Relaxed structures: CoAl2

In CoAl2, every Al atom was replaced by Cu or Ge. Each began in the structure of CoAl2, and the atoms and the lattice relaxed within its symmetry.

CoAl2 (P-62m), relaxed in PBEsol:
{"group": "P-62m", "cell": {"a": 6.851, "c": 2.829}, "sites": [["Al", "3f", 0, 0.3791, 0], ["Al", "3g", 0, 0.7201, 0.5], ["Co", "1a", 0, 0, 0], ["Co", "2d", "1/3", "2/3", 0.5]]}

CoAl2 (P-62m), relaxed in r2SCAN+rVV10:
{"group": "P-62m", "cell": {"a": 6.852, "c": 2.808}, "sites": [["Al", "3f", 0, 0.3781, 0], ["Al", "3g", 0, 0.7193, 0.5], ["Co", "1a", 0, 0, 0], ["Co", "2d", "1/3", "2/3", 0.5]]}

CoAl2 (P-62m), relaxed in HISS:
{"group": "P-62m", "cell": {"a": 6.792, "c": 2.809}, "sites": [["Al", "3f", 0, 0.3816, 0], ["Al", "3g", 0, 0.7224, 0.5], ["Co", "1a", 0, 0, 0], ["Co", "2d", "1/3", "2/3", 0.5]]}

CoAl2 (P-62m), relaxed in HSE06:
{"group": "P-62m", "cell": {"a": 6.83, "c": 2.823}, "sites": [["Al", "3f", 0, 0.3807, 0], ["Al", "3g", 0, 0.7217, 0.5], ["Co", "1a", 0, 0, 0], ["Co", "2d", "1/3", "2/3", 0.5]]}

CoCu2 (P-62m), spin-polarized, unstable to distortion according to a learned potential, relaxed in PBEsol:
{"group": "P-62m", "cell": {"a": 6.936, "c": 2.41}, "sites": [["Co", "1a", 0, 0, 0], ["Co", "2d", "1/3", "2/3", 0.5], ["Cu", "3f", 0, 0.3588, 0], ["Cu", "3g", 0, 0.6922, 0.5]]}

CoCu2 (P-62m), spin-polarized, unstable to distortion according to a learned potential, relaxed in r2SCAN+rVV10:
{"group": "P-62m", "cell": {"a": 6.961, "c": 2.412}, "sites": [["Co", "1a", 0, 0, 0], ["Co", "2d", "1/3", "2/3", 0.5], ["Cu", "3f", 0, 0.3563, 0], ["Cu", "3g", 0, 0.6898, 0.5]]}

CoCu2 (P-62m), spin-polarized, unstable to distortion according to a learned potential, relaxed in HISS:
{"group": "P-62m", "cell": {"a": 7.128, "c": 2.553}, "sites": [["Co", "1a", 0, 0, 0], ["Co", "2d", "1/3", "2/3", 0.5], ["Cu", "3f", 0, 0.3503, 0], ["Cu", "3g", 0, 0.6839, 0.5]]}

CoCu2 (P-62m), spin-polarized, unstable to distortion according to a learned potential, relaxed in HSE06:
{"group": "P-62m", "cell": {"a": 7.115, "c": 2.546}, "sites": [["Co", "1a", 0, 0, 0], ["Co", "2d", "1/3", "2/3", 0.5], ["Cu", "3f", 0, 0.3505, 0], ["Cu", "3g", 0, 0.6843, 0.5]]}

CoGe2 (P-62m), spin-polarized, unstable to distortion according to a learned potential, relaxed in r2SCAN:
{"group": "P-62m", "cell": {"a": 6.506, "c": 3.461}, "sites": [["Co", "1a", 0, 0, 0], ["Co", "2d", "1/3", "2/3", 0.5], ["Ge", "3f", 0, 0.3811, 0], ["Ge", "3g", 0, 0.7349, 0.5]]}

CoGe2 (P-62m), spin-polarized, unstable to distortion according to a learned potential, relaxed in PBEsol:
{"group": "P-62m", "cell": {"a": 6.501, "c": 3.391}, "sites": [["Co", "1a", 0, 0, 0], ["Co", "2d", "1/3", "2/3", 0.5], ["Ge", "3f", 0, 0.3853, 0], ["Ge", "3g", 0, 0.7331, 0.5]]}

CoGe2 (P-62m), spin-polarized, unstable to distortion according to a learned potential, relaxed in r2SCAN+rVV10:
{"group": "P-62m", "cell": {"a": 6.489, "c": 3.441}, "sites": [["Co", "1a", 0, 0, 0], ["Co", "2d", "1/3", "2/3", 0.5], ["Ge", "3f", 0, 0.3816, 0], ["Ge", "3g", 0, 0.7346, 0.5]]}

CoCu2 (P-62m), held on the lattice of CoAl2, spin-polarized, relaxed in r2SCAN:
{"group": "P-62m", "cell": {"a": 6.861, "c": 2.814}, "sites": [["Co", "1a", 0, 0, 0], ["Co", "2d", "1/3", "2/3", 0.5], ["Cu", "3f", 0, 0.363, 0], ["Cu", "3g", 0, 0.6997, 0.5]]}

CoCu2 (P-62m), held on the lattice of CoAl2, spin-polarized, relaxed in PBEsol:
{"group": "P-62m", "cell": {"a": 6.851, "c": 2.829}, "sites": [["Co", "1a", 0, 0, 0], ["Co", "2d", "1/3", "2/3", 0.5], ["Cu", "3f", 0, 0.3698, 0], ["Cu", "3g", 0, 0.7049, 0.5]]}

CoCu2 (P-62m), held on the lattice of CoAl2, spin-polarized, relaxed in r2SCAN+rVV10:
{"group": "P-62m", "cell": {"a": 6.851, "c": 2.808}, "sites": [["Co", "1a", 0, 0, 0], ["Co", "2d", "1/3", "2/3", 0.5], ["Cu", "3f", 0, 0.3632, 0], ["Cu", "3g", 0, 0.6997, 0.5]]}

CoCu2 (P-62m), held on the lattice of CoAl2, spin-polarized, relaxed in HISS:
{"group": "P-62m", "cell": {"a": 6.792, "c": 2.809}, "sites": [["Co", "1a", 0, 0, 0], ["Co", "2d", "1/3", "2/3", 0.5], ["Cu", "3f", 0, 0.3607, 0], ["Cu", "3g", 0, 0.6962, 0.5]]}

CoCu2 (P-62m), held on the lattice of CoAl2, spin-polarized, relaxed in HSE06:
{"group": "P-62m", "cell": {"a": 6.83, "c": 2.824}, "sites": [["Co", "1a", 0, 0, 0], ["Co", "2d", "1/3", "2/3", 0.5], ["Cu", "3f", 0, 0.3603, 0], ["Cu", "3g", 0, 0.6962, 0.5]]}
